Relaxed structures: MoPt2Se3Te3

In MoPt2Se3Te3, every Pt atom was replaced by Sn, Ta or W. Each began in the structure of MoPt2Se3Te3, and the atoms and the lattice relaxed within its symmetry.

MoPt2Se3Te3 (P3m1), unstable to distortion according to a learned potential, relaxed in r2SCAN+rVV10 (VASP):
{"group": "P3m1", "cell": {"a": 3.746, "c": 17.554}, "sites": [["Mo", "1a", 0, 0, 0.3435], ["Pt", "1a", 0, 0, 0.6801], ["Pt", "1a", 0, 0, 0.9737], ["Se", "1b", "1/3", "2/3", 0.7537], ["Se", "1c", "2/3", "1/3", 0.6061], ["Se", "1c", "2/3", "1/3", 0.8976], ["Te", "1b", "1/3", "2/3", 0.0585], ["Te", "1b", "1/3", "2/3", 0.4413], ["Te", "1c", "2/3", "1/3", 0.2455]]}

MoPt2Se3Te3 (P3m1), unstable to distortion according to a learned potential, relaxed in rev-vdW-DF2 (VASP):
{"group": "P3m1", "cell": {"a": 3.777, "c": 16.864}, "sites": [["Mo", "1a", 0, 0, 0.3419], ["Pt", "1a", 0, 0, 0.6798], ["Pt", "1a", 0, 0, 0.9752], ["Se", "1b", "1/3", "2/3", 0.7567], ["Se", "1c", "2/3", "1/3", 0.6027], ["Se", "1c", "2/3", "1/3", 0.8958], ["Te", "1b", "1/3", "2/3", 0.0637], ["Te", "1b", "1/3", "2/3", 0.4436], ["Te", "1c", "2/3", "1/3", 0.2406]]}

MoPt2Se3Te3 (P3m1), unstable to distortion according to a learned potential, relaxed in SCAN+rVV10 (VASP):
{"group": "P3m1", "cell": {"a": 3.71, "c": 17.823}, "sites": [["Mo", "1a", 0, 0, 0.3436], ["Pt", "1a", 0, 0, 0.6789], ["Pt", "1a", 0, 0, 0.9751], ["Se", "1b", "1/3", "2/3", 0.7508], ["Se", "1c", "2/3", "1/3", 0.6067], ["Se", "1c", "2/3", "1/3", 0.9004], ["Te", "1b", "1/3", "2/3", 0.0573], ["Te", "1b", "1/3", "2/3", 0.4402], ["Te", "1c", "2/3", "1/3", 0.2471]]}

MoPt2Se3Te3 (P3m1), unstable to distortion according to a learned potential, relaxed in LDA (SIESTA):
{"group": "P3m1", "cell": {"a": 3.736, "c": 16.571}, "sites": [["Mo", "1a", 0, 0, 0.3418], ["Pt", "1a", 0, 0, 0.6794], ["Pt", "1a", 0, 0, 0.9753], ["Se", "1b", "1/3", "2/3", 0.7584], ["Se", "1c", "2/3", "1/3", 0.6003], ["Se", "1c", "2/3", "1/3", 0.8943], ["Te", "1b", "1/3", "2/3", 0.0665], ["Te", "1b", "1/3", "2/3", 0.445], ["Te", "1c", "2/3", "1/3", 0.2392]]}

MoSn2Se3Te3 (P3m1), unstable to distortion according to a learned potential, relaxed in rev-vdW-DF2 (VASP):
{"group": "P3m1", "cell": {"a": 3.803, "c": 19.182}, "sites": [["Mo", "1a", 0, 0, 0.3426], ["Se", "1b", "1/3", "2/3", 0.7506], ["Se", "1c", "2/3", "1/3", 0.5804], ["Se", "1c", "2/3", "1/3", 0.9013], ["Sn", "1a", 0, 0, 0.666], ["Sn", "1a", 0, 0, 0.9858], ["Te", "1b", "1/3", "2/3", 0.0882], ["Te", "1b", "1/3", "2/3", 0.4319], ["Te", "1c", "2/3", "1/3", 0.2532]]}

MoSn2Se3Te3 (P3m1), unstable to distortion according to a learned potential, relaxed in SCAN+rVV10 (VASP):
{"group": "P3m1", "cell": {"a": 3.78, "c": 19.585}, "sites": [["Mo", "1a", 0, 0, 0.3421], ["Se", "1b", "1/3", "2/3", 0.7467], ["Se", "1c", "2/3", "1/3", 0.5831], ["Se", "1c", "2/3", "1/3", 0.9059], ["Sn", "1a", 0, 0, 0.6652], ["Sn", "1a", 0, 0, 0.9874], ["Te", "1b", "1/3", "2/3", 0.0854], ["Te", "1b", "1/3", "2/3", 0.4285], ["Te", "1c", "2/3", "1/3", 0.2556]]}

MoSn2Se3Te3 (P3m1), unstable to distortion according to a learned potential, relaxed in LDA (SIESTA):
{"group": "P3m1", "cell": {"a": 3.779, "c": 18.547}, "sites": [["Mo", "1a", 0, 0, 0.3426], ["Se", "1b", "1/3", "2/3", 0.7545], ["Se", "1c", "2/3", "1/3", 0.5788], ["Se", "1c", "2/3", "1/3", 0.8972], ["Sn", "1a", 0, 0, 0.6672], ["Sn", "1a", 0, 0, 0.9846], ["Te", "1b", "1/3", "2/3", 0.0899], ["Te", "1b", "1/3", "2/3", 0.4342], ["Te", "1c", "2/3", "1/3", 0.2509]]}

MoTa2Se3Te3 (P3m1), unstable to distortion according to a learned potential, relaxed in rev-vdW-DF2 (VASP):
{"group": "P3m1", "cell": {"a": 3.52, "c": 20.039}, "sites": [["Mo", "1a", 0, 0, 0.3417], ["Se", "1b", "1/3", "2/3", 0.7546], ["Se", "1c", "2/3", "1/3", 0.5906], ["Se", "1c", "2/3", "1/3", 0.9], ["Ta", "1a", 0, 0, 0.6726], ["Ta", "1a", 0, 0, 0.9806], ["Te", "1b", "1/3", "2/3", 0.0765], ["Te", "1b", "1/3", "2/3", 0.4339], ["Te", "1c", "2/3", "1/3", 0.2494]]}

MoTa2Se3Te3 (P3m1), unstable to distortion according to a learned potential, relaxed in SCAN+rVV10 (VASP):
{"group": "P3m1", "cell": {"a": 3.497, "c": 20.352}, "sites": [["Mo", "1a", 0, 0, 0.3408], ["Se", "1b", "1/3", "2/3", 0.7534], ["Se", "1c", "2/3", "1/3", 0.5936], ["Se", "1c", "2/3", "1/3", 0.9024], ["Ta", "1a", 0, 0, 0.6736], ["Ta", "1a", 0, 0, 0.9807], ["Te", "1b", "1/3", "2/3", 0.074], ["Te", "1b", "1/3", "2/3", 0.4306], ["Te", "1c", "2/3", "1/3", 0.251]]}

MoTa2Se3Te3 (P3m1), unstable to distortion according to a learned potential, relaxed in LDA (SIESTA):
{"group": "P3m1", "cell": {"a": 3.487, "c": 19.43}, "sites": [["Mo", "1a", 0, 0, 0.3417], ["Se", "1b", "1/3", "2/3", 0.7573], ["Se", "1c", "2/3", "1/3", 0.5893], ["Se", "1c", "2/3", "1/3", 0.8973], ["Ta", "1a", 0, 0, 0.6733], ["Ta", "1a", 0, 0, 0.9799], ["Te", "1b", "1/3", "2/3", 0.0779], ["Te", "1b", "1/3", "2/3", 0.4365], ["Te", "1c", "2/3", "1/3", 0.2468]]}

MoW2Se3Te3 (P3m1), unstable to distortion according to a learned potential, relaxed in rev-vdW-DF2 (VASP):
{"group": "P3m1", "cell": {"a": 3.404, "c": 20.683}, "sites": [["Mo", "1a", 0, 0, 0.3423], ["Se", "1b", "1/3", "2/3", 0.7543], ["Se", "1c", "2/3", "1/3", 0.594], ["Se", "1c", "2/3", "1/3", 0.8997], ["Te", "1b", "1/3", "2/3", 0.0726], ["Te", "1b", "1/3", "2/3", 0.4342], ["Te", "1c", "2/3", "1/3", 0.2502], ["W", "1a", 0, 0, 0.6742], ["W", "1a", 0, 0, 0.9786]]}

MoW2Se3Te3 (P3m1), unstable to distortion according to a learned potential, relaxed in SCAN+rVV10 (VASP):
{"group": "P3m1", "cell": {"a": 3.372, "c": 21.028}, "sites": [["Mo", "1a", 0, 0, 0.3419], ["Se", "1b", "1/3", "2/3", 0.7524], ["Se", "1c", "2/3", "1/3", 0.5964], ["Se", "1c", "2/3", "1/3", 0.9023], ["Te", "1b", "1/3", "2/3", 0.0702], ["Te", "1b", "1/3", "2/3", 0.4314], ["Te", "1c", "2/3", "1/3", 0.2522], ["W", "1a", 0, 0, 0.6744], ["W", "1a", 0, 0, 0.9789]]}

MoW2Se3Te3 (P3m1), unstable to distortion according to a learned potential, relaxed in LDA (SIESTA):
{"group": "P3m1", "cell": {"a": 3.383, "c": 20.051}, "sites": [["Mo", "1a", 0, 0, 0.3424], ["Se", "1b", "1/3", "2/3", 0.7576], ["Se", "1c", "2/3", "1/3", 0.5927], ["Se", "1c", "2/3", "1/3", 0.8963], ["Te", "1b", "1/3", "2/3", 0.0739], ["Te", "1b", "1/3", "2/3", 0.4367], ["Te", "1c", "2/3", "1/3", 0.2478], ["W", "1a", 0, 0, 0.6752], ["W", "1a", 0, 0, 0.9775]]}

MoTa2Se3Te3 (P3m1), held on the lattice of MoPt2Se3Te3, relaxed in r2SCAN+rVV10 (VASP):
{"group": "P3m1", "cell": {"a": 3.744, "c": 17.628}, "sites": [["Mo", "1a", 0, 0, 0.3383], ["Se", "1b", "1/3", "2/3", 0.7556], ["Se", "1c", "2/3", "1/3", 0.5854], ["Se", "1c", "2/3", "1/3", 0.9019], ["Ta", "1a", 0, 0, 0.6707], ["Ta", "1a", 0, 0, 0.9852], ["Te", "1b", "1/3", "2/3", 0.0859], ["Te", "1b", "1/3", "2/3", 0.4341], ["Te", "1c", "2/3", "1/3", 0.2429]]}

MoTa2Se3Te3 (P3m1), held on the lattice of MoPt2Se3Te3, relaxed in rev-vdW-DF2 (VASP):
{"group": "P3m1", "cell": {"a": 3.776, "c": 16.866}, "sites": [["Mo", "1a", 0, 0, 0.3387], ["Se", "1b", "1/3", "2/3", 0.7581], ["Se", "1c", "2/3", "1/3", 0.5821], ["Se", "1c", "2/3", "1/3", 0.899], ["Ta", "1a", 0, 0, 0.6707], ["Ta", "1a", 0, 0, 0.9848], ["Te", "1b", "1/3", "2/3", 0.0891], ["Te", "1b", "1/3", "2/3", 0.4369], ["Te", "1c", "2/3", "1/3", 0.2407]]}

MoTa2Se3Te3 (P3m1), held on the lattice of MoPt2Se3Te3, relaxed in SCAN+rVV10 (VASP):
{"group": "P3m1", "cell": {"a": 3.706, "c": 17.982}, "sites": [["Mo", "1a", 0, 0, 0.3382], ["Se", "1b", "1/3", "2/3", 0.7543], ["Se", "1c", "2/3", "1/3", 0.5859], ["Se", "1c", "2/3", "1/3", 0.9036], ["Ta", "1a", 0, 0, 0.6702], ["Ta", "1a", 0, 0, 0.986], ["Te", "1b", "1/3", "2/3", 0.0853], ["Te", "1b", "1/3", "2/3", 0.4327], ["Te", "1c", "2/3", "1/3", 0.2439]]}

MoTa2Se3Te3 (P3m1), held on the lattice of MoPt2Se3Te3, relaxed in LDA (SIESTA):
{"group": "P3m1", "cell": {"a": 3.734, "c": 16.6}, "sites": [["Mo", "1a", 0, 0, 0.3387], ["Se", "1b", "1/3", "2/3", 0.7594], ["Se", "1c", "2/3", "1/3", 0.5823], ["Se", "1c", "2/3", "1/3", 0.8977], ["Ta", "1a", 0, 0, 0.6714], ["Ta", "1a", 0, 0, 0.9842], ["Te", "1b", "1/3", "2/3", 0.0888], ["Te", "1b", "1/3", "2/3", 0.4381], ["Te", "1c", "2/3", "1/3", 0.2395]]}
